Relaxed structures: In4Sb3Se

In In4Sb3Se, a fraction x of the Sb atoms was replaced by Bi. Every composition used one cell of 8 atoms with 3 of these sites, and the atoms and the lattice relaxed.

In4Sb3Se (I-42m), relaxed in GAM (VASP):
{"group": "I-42m", "cell": {"a": 6.772, "c": 13.473}, "sites": [["In", "8i", 0.2465, 0.2465, 0.624], ["Sb", "2a", 0, 0, 0], ["Sb", "4d", 0, 0.5, 0.25], ["Se", "2b", 0, 0, 0.5]]}

In4Sb3Se (I-42m), relaxed in r2SCAN+SOC (our DFT code):
{"group": "I-42m", "cell": {"a": 6.568, "c": 13.005}, "sites": [["In", "8i", 0.2455, 0.2455, 0.623], ["Sb", "2a", 0, 0, 0], ["Sb", "4d", 0, 0.5, 0.25], ["Se", "2b", 0, 0, 0.5]]}

In4Sb3Se (I-42m), relaxed in LDA (CP2K):
{"group": "I-42m", "cell": {"a": 6.472, "c": 12.802}, "sites": [["In", "8i", 0.2452, 0.2452, 0.6229], ["Sb", "2a", 0, 0, 0], ["Sb", "4d", 0, 0.5, 0.25], ["Se", "2b", 0, 0, 0.5]]}

In4BiSb2Se (I-42m), relaxed in PBEsol (our DFT code):
{"group": "I-42m", "cell": {"a": 6.567, "c": 13.063}, "sites": [["Bi", "2a", 0, 0, 0], ["In", "8i", 0.2402, 0.2402, 0.6248], ["Sb", "4d", 0, 0.5, 0.25], ["Se", "2b", 0, 0, 0.5]]}

In4BiSb2Se (I-42m), relaxed in GAM (VASP):
{"group": "I-42m", "cell": {"a": 6.833, "c": 13.646}, "sites": [["Bi", "2a", 0, 0, 0], ["In", "8i", 0.2407, 0.2407, 0.6261], ["Sb", "4d", 0, 0.5, 0.25], ["Se", "2b", 0, 0, 0.5]]}

In4BiSb2Se (I-42m), relaxed in r2SCAN+SOC (our DFT code):
{"group": "I-42m", "cell": {"a": 6.61, "c": 13.163}, "sites": [["Bi", "2a", 0, 0, 0], ["In", "8i", 0.2405, 0.2405, 0.6248], ["Sb", "4d", 0, 0.5, 0.25], ["Se", "2b", 0, 0, 0.5]]}

In4BiSb2Se (I-42m), relaxed in HSE06 (our DFT code):
{"group": "I-42m", "cell": {"a": 6.601, "c": 13.169}, "sites": [["Bi", "2a", 0, 0, 0], ["In", "8i", 0.241, 0.241, 0.6249], ["Sb", "4d", 0, 0.5, 0.25], ["Se", "2b", 0, 0, 0.5]]}

In4BiSb2Se (I-42m), relaxed in LDA (CP2K):
{"group": "I-42m", "cell": {"a": 6.505, "c": 12.933}, "sites": [["Bi", "2a", 0, 0, 0], ["In", "8i", 0.2407, 0.2407, 0.6247], ["Sb", "4d", 0, 0.5, 0.25], ["Se", "2b", 0, 0, 0.5]]}

In4Bi2SbSe (I-42m), relaxed in PBEsol (our DFT code):
{"group": "I-42m", "cell": {"a": 6.637, "c": 13.08}, "sites": [["Bi", "4d", 0, 0.5, 0.25], ["In", "8i", 0.2446, 0.2446, 0.6197], ["Sb", "2a", 0, 0, 0], ["Se", "2b", 0, 0, 0.5]]}

In4Bi3Se (I-42m), relaxed in PBEsol (our DFT code):
{"group": "I-42m", "cell": {"a": 6.686, "c": 13.171}, "sites": [["Bi", "2a", 0, 0, 0], ["Bi", "4d", 0, 0.5, 0.25], ["In", "8i", 0.2395, 0.2395, 0.6214], ["Se", "2b", 0, 0, 0.5]]}

In4Bi3Se (I-42m), relaxed in r2SCAN+SOC (our DFT code):
{"group": "I-42m", "cell": {"a": 6.743, "c": 13.305}, "sites": [["Bi", "2a", 0, 0, 0], ["Bi", "4d", 0, 0.5, 0.25], ["In", "8i", 0.2395, 0.2395, 0.6214], ["Se", "2b", 0, 0, 0.5]]}
